Mn2OSe (P-4m2)

The starting structure is that of CuO (C2/c), with Cu replaced by Mn and half of the O replaced by Se in one ordered arrangement.

Method
The geometry is from PBEsol (Quantum ESPRESSO, 40 Ry cutoff) under symmetry constraints. Single-point runs followed with mBJ (VASP) and rVV10+U (VASP; U = 4 eV on Mn d). Values from the machine-learned potential PET-OMat-S follow a separate relaxation.

Computing times, on virtual CPUs of a shared server
Method | k-points | One run
PBEsol (Quantum ESPRESSO) | 9×9×9 | 3.7 min on 2 CPUs
rVV10+U (VASP) | 9×9×9 | not given
mBJ (VASP) | 9×9×9 | not given
HSEsol (VASP) | 5×5×5 | not given
PET-OMat-S | n/a | under 1 s on 1 CPU
One run is the wall time to compute the 4-atom cell from scratch, at fixed geometry with those k-points, plus any analysis of its bands, orbitals and charges, which differs between methods.

The formation energy's elemental references include antiferromagnetic fcc Mn. Bulk Mn2OSe was computed with one antiparallel order, which can lower its symmetry. At its relaxed geometry under PBEsol, the parallel order ends about 510 meV per magnetic atom higher, and no other order was tried.

Structure
The crystal is tetragonal (P-4m2). Its primitive cell in POSCAR format:
Mn2OSe
1.0
3.6495 0 0
0 3.6496 0
-3.6495 -3.6496 4.7147
O Mn Se
1 2 1
Direct
0.5 0.5 0.5
0.3543 0.8543 0.3543
0.1457 0.6457 0.6457
0.5 0.5 0

Mn has 2 O at 1.95 and 2 Se at 2.47 Å.

Properties
Band gap (eV): PBEsol gives 0.00, mBJ gives 0.57, rVV10+U gives 0.41
Formation energy (eV/atom): PBEsol gives −0.898
Volume per atom (Å³): PBEsol gives 15.70, PET-OMat-S gives 19.54
Bulk modulus (GPa): PBEsol gives 79, PET-OMat-S gives 65
Shear modulus (GPa): PBEsol gives 26, PET-OMat-S gives 17
Highest TO phonon at Γ (cm⁻¹): PBEsol gives 510, PET-OMat-S gives 354

It has no band gap in PBEsol.

Stability
At 0 K, PBEsol finds no imaginary vibration at the zone centre.